DyCo3Ni4O12 (Im-3)

The starting structure is that of CaMn3V4O12 (Im-3), with Ca replaced by Dy, V replaced by Ni, and Mn replaced by Co.

Method
VASP relaxed the atoms and the lattice in PBE+U, with PBE PAW potentials (O, Co, Ni_pv, Dy_3), a 520 eV cutoff, Gaussian smearing of 0.05 eV, U = 3.32 eV on Co d, U = 6.2 eV on Ni d and 5×5×5 k-points along the computed cell's own vectors. r2SCAN was run once at that geometry, with no U, from the same starting spins. The spins are collinear and spin–orbit coupling is left out, so no moment has an orbital part. An atom's moment is the part within a sphere round it, so the atoms' moments needn't add up to the cell's. In a test, such moments on V to Ni lay typically 0.2 to 0.4 μB from measured ordered moments. In a test, a search of spin orders like the one below ended with antiparallel spins for three in four known antiferromagnets, and with parallel ones for seven in eight ferromagnets.

Computing times, on virtual CPUs of a shared server
Method | k-points | Work | Runs | Total CPU time
PBE+U (VASP) | 5×5×5 | 1 cell of 20 atoms, relaxed | 14 | 12 h
r2SCAN (VASP) | 5×5×5 | 1 cell of 20 atoms, fixed geometry | 1 | 24 min
A total includes any relaxation, mostly from another method's geometry, and further runs for band edges, spin states, other properties or references, whose cells and meshes can differ.

The 4f electrons of Dy are frozen in the core, as in Dy³⁺, so no computed moment includes theirs. By Hund's rules the free ion has 10 μB, from spin and orbit together, and a crystal's field can lower that. In a metal, r2SCAN tends to overstate moments. The PBE+U formation energy is against the pure elements, each relaxed by the same method but with no U on Co or Ni. It includes the fitted corrections of Wang et al. (2021) that the Materials Project uses: −0.687 eV for each O, −1.638 eV for each Co and −2.541 eV for each Ni. In a test on known compounds, such values lay typically 0.05 eV per atom from measured enthalpies, and over 0.18 in one case of ten. It doesn't show whether the crystal is stable against other compounds.

Results
Property | Method and value
Net spin moment of the 20-atom cell, without the 4f electrons of Dy | PBE+U gives 2.00 μB, r2SCAN gives 2.00 μB
Formation energy | PBE+U gives −1.437 eV/atom
Volume | PBE+U gives 9.70 Å³ per atom

In PBE+U the state given has antiparallel spins that don't cancel, and no gap or one of under 0.1 eV. Its spins started with sizes of 0.6 μB on Co and 1 μB on Ni. The crystal was first relaxed from a start with parallel spins, and two other patterns of signs were then tried at that geometry. The lower lay 17 meV per atom of Co or Ni below the first state, so it was relaxed in its turn and is the one given. The first had parallel spins, with a net moment of 10.00 μB for this cell. An order that wasn't tried may lie lower. The relaxation kept the symmetry of the atoms and their starting spins. Any distortions of under 0.02 Å were then averaged out.

Structure
The crystal is cubic, Im-3 (No. 204), with a = 7.295 Å. These and the sites are of the conventional cell, and the computed one has 20 atoms.

Element | Site | Position | Spin moment in PBE+U, without the 4f electrons of Dy (μB) | Spin moment in r2SCAN, without the 4f electrons of Dy (μB)
O | 24g | 0, 0.1691, 0.3102 | 0.11 | 0.03
Co | 6b | 0, 0, 1/2 | 2.02 | 1.95
Ni | 8c | 1/4, 1/4, 1/4 | −1.44 | −1.10
Dy | 2a | 0, 0, 0 | 0.05 | 0.06